Relaxed structures: SnSi5C6

Biaxial strain was applied to SnSi5C6 in the (001) plane. Positive strain is tensile. Indices refer to the conventional cell of the ordered crystal (Cm). On the cubic axes of the simpler crystal in which Si and Sn aren't told apart, (001) is of the type {511}. The atoms and the rest of the lattice relaxed, so that the only stress is the imposed one.

SnSi5C6 (Cm), -1.2% biaxial strain in the (001) plane, relaxed in PBEsol:
{"group": "Cm", "cell": {"a": 16.249, "b": 3.12, "c": 5.505, "beta": 108.86}, "sites": [["C", "2a", 0.0016, 0, 0.9992], ["C", "2a", 0.1579, 0, 0.7959], ["C", "2a", 0.1624, 0.5, 0.3549], ["C", "2a", 0.3328, 0, 0.6665], ["C", "2a", 0.3459, 0.5, 0.1782], ["C", "2a", 0.499, 0, 0.502], ["Si", "2a", 0.039, 0, 0.7018], ["Si", "2a", 0.04, 0.5, 0.2118], ["Si", "2a", 0.2066, 0, 0.5414], ["Si", "2a", 0.3776, 0.5, 0.8748], ["Si", "2a", 0.3785, 0, 0.3814], ["Sn", "2a", 0.2087, 0.5, 0.0422]]}

SnSi5C6 (Cm), +1.2% biaxial strain in the (001) plane, relaxed in PBEsol:
{"group": "Cm", "cell": {"a": 16.473, "b": 3.196, "c": 5.456, "beta": 108.39}, "sites": [["C", "2a", 0.0012, 0, 0.0034], ["C", "2a", 0.1577, 0, 0.5183], ["C", "2a", 0.1622, 0.5, 0.969], ["C", "2a", 0.3324, 0, 0.9997], ["C", "2a", 0.346, 0.5, 0.5136], ["C", "2a", 0.4991, 0, 0.4957], ["Si", "2a", 0.0394, 0, 0.3767], ["Si", "2a", 0.0401, 0.5, 0.8685], ["Si", "2a", 0.2061, 0, 0.8709], ["Si", "2a", 0.3775, 0.5, 0.8814], ["Si", "2a", 0.379, 0, 0.3769], ["Sn", "2a", 0.2093, 0.5, 0.3759]]}

SnSi5C6 (Cm), +2.4% biaxial strain in the (001) plane, relaxed in PBEsol:
{"group": "Cm", "cell": {"a": 16.497, "b": 3.234, "c": 5.433, "beta": 107.29}, "sites": [["C", "2a", 0.001, 0, 0.0032], ["C", "2a", 0.1575, 0, 0.5176], ["C", "2a", 0.1622, 0.5, 0.9686], ["C", "2a", 0.3323, 0, 0.0002], ["C", "2a", 0.346, 0.5, 0.5135], ["C", "2a", 0.4992, 0, 0.4957], ["Si", "2a", 0.0395, 0, 0.3768], ["Si", "2a", 0.0401, 0.5, 0.8686], ["Si", "2a", 0.2058, 0, 0.8705], ["Si", "2a", 0.3775, 0.5, 0.8818], ["Si", "2a", 0.3792, 0, 0.3774], ["Sn", "2a", 0.2096, 0.5, 0.3761]]}

SnSi5C6 (Cm), +2.4% biaxial strain in the (001) plane, other dimensions held, relaxed in PBEsol:
{"group": "Cm", "cell": {"a": 16.686, "b": 3.234, "c": 5.495, "beta": 108.37}, "sites": [["C", "2a", 0.0011, 0, 0.0033], ["C", "2a", 0.1576, 0, 0.5179], ["C", "2a", 0.1622, 0.5, 0.9693], ["C", "2a", 0.3325, 0, 0.9994], ["C", "2a", 0.3458, 0.5, 0.513], ["C", "2a", 0.4991, 0, 0.4958], ["Si", "2a", 0.0395, 0, 0.3769], ["Si", "2a", 0.0402, 0.5, 0.8688], ["Si", "2a", 0.2058, 0, 0.8707], ["Si", "2a", 0.3776, 0.5, 0.881], ["Si", "2a", 0.3792, 0, 0.3771], ["Sn", "2a", 0.2093, 0.5, 0.3768]]}
